Relaxed structures: NiFe

The crystal structure of NiFe was changed from C2/m to CuPt type or P4/mmm. The composition was held, and the atoms and the lattice relaxed within each structure's symmetry.

NiFe (P4/mmm), spin-polarized, relaxed in PBE (GPAW):
{"group": "P4/mmm", "cell": {"a": 2.519, "c": 3.585}, "sites": [["Fe", "1a", 0, 0, 0], ["Ni", "1d", 0.5, 0.5, 0.5]]}
